Relaxed structures: Ba2Au

Films of Ba2Au were cut with (001) or (110) faces. Each has the bulk's composition, and bare surfaces. The in-plane lattice was held at the bulk's, and all atoms relaxed.

Ba2Au (Fd-3m), relaxed in PBEsol:
{"group": "Fd-3m", "origin": 2, "cell": {"a": 13.148}, "sites": [["Au", "16d", 0, 0, 0.5], ["Ba", "32e", 0.0068, 0.0068, 0.7432]]}

The (001) surface of Ba2Au (Fd-3m), 9.9 Å film, relaxed in r2SCAN:
18
Lattice="9.5047 0.0006 0 -0.0023 9.5047 0 0 0 19.7511" pbc="T T F"
Au 4.752 2.417 6.63
Ba 2.529 4.752 6.609
Ba 6.974 4.753 6.609
Au 4.751 7.088 6.63
Ba 2.552 0 6.651
Ba 6.953 0.001 6.651
Ba 4.752 2.241 9.846
Ba 4.75 7.264 9.846
Au 2.376 0 9.876
Au 7.129 0 9.876
Ba 0 2.241 9.905
Ba -0.002 7.264 9.905
Ba 2.2 0 13.1
Ba 7.304 0 13.1
Au -0.001 2.417 13.121
Ba 2.221 4.753 13.142
Ba 7.281 4.752 13.142
Au -0.002 7.088 13.121

The (001) surface of Ba2Au (Fd-3m), 9.9 Å film, relaxed in PBEsol:
18
Lattice="9.2979 -0.0003 0 -0.0031 9.2979 0 0 0 19.7511" pbc="T T F"
Ba 2.495 -0.001 6.717
Ba 6.803 0 6.717
Au 4.648 2.367 6.686
Ba 2.466 4.648 6.722
Ba 6.828 4.65 6.722
Au 4.647 6.93 6.686
Ba 4.649 2.194 9.835
Ba 4.646 7.104 9.835
Au 2.324 0 9.876
Au 6.973 0 9.876
Ba 0 2.194 9.916
Ba -0.003 7.104 9.916
Ba 2.154 0.001 13.034
Ba 7.144 -0.001 13.034
Ba 2.179 4.65 13.029
Ba 7.115 4.648 13.029
Au -0.001 2.367 13.065
Au -0.002 6.931 13.065

The (110) surface of Ba2Au (Fd-3m), 11.6 Å film, relaxed in r2SCAN:
30
Lattice="9.5047 0 0 0 13.4404 0 0 0 22.3033" pbc="T T F"
Au 2.375 1.681 6.529
Au 7.128 1.68 6.529
Ba 2.319 4.878 6.554
Ba 7.184 4.877 6.553
Ba 2.432 11.923 6.553
Ba 7.071 11.923 6.554
Ba 4.751 1.568 8.672
Ba -0.001 1.793 8.672
Au 9.503 5.04 8.731
Au 4.751 11.761 8.731
Ba 9.502 8.286 8.899
Ba 4.75 8.515 8.899
Ba 2.245 5.136 11.153
Ba 7.254 5.136 11.151
Au 2.373 8.4 11.152
Au 7.126 8.4 11.152
Ba 2.501 11.664 11.151
Ba 6.998 11.664 11.153
Ba 9.501 8.286 13.404
Ba 4.749 8.515 13.404
Ba 4.747 1.568 13.632
Ba 9.5 1.793 13.632
Au 9.501 5.04 13.572
Au 4.748 11.761 13.572
Ba 7.18 4.878 15.749
Ba 2.428 11.923 15.749
Au 2.371 1.68 15.774
Au 7.123 1.681 15.774
Ba 2.314 4.877 15.751
Ba 7.067 11.923 15.751

The (110) surface of Ba2Au (Fd-3m), 11.6 Å film, relaxed in PBEsol:
30
Lattice="9.2979 0 0 0 13.1468 0 0 0 22.3033" pbc="T T F"
Au 2.323 1.644 6.632
Au 6.972 1.643 6.632
Ba 2.277 4.77 6.659
Ba 7.019 4.769 6.657
Ba 2.37 11.665 6.657
Ba 6.926 11.664 6.659
Ba 4.648 1.548 8.742
Ba 9.297 1.738 8.742
Au 9.296 4.93 8.796
Au 4.647 11.503 8.796
Ba 9.295 8.117 8.946
Ba 4.646 8.316 8.946
Ba 2.208 5.02 11.153
Ba 7.084 5.02 11.151
Au 2.322 8.217 11.152
Au 6.971 8.217 11.152
Ba 2.435 11.413 11.151
Ba 6.857 11.413 11.153
Ba 9.295 8.117 13.357
Ba 4.646 8.316 13.357
Au 9.294 4.93 13.508
Au 4.645 11.503 13.508
Ba 4.644 1.548 13.562
Ba 9.293 1.738 13.562
Ba 2.273 4.769 15.646
Ba 7.015 4.77 15.645
Ba 2.366 11.664 15.645
Ba 6.922 11.665 15.646
Au 2.32 1.643 15.671
Au 6.969 1.644 15.671
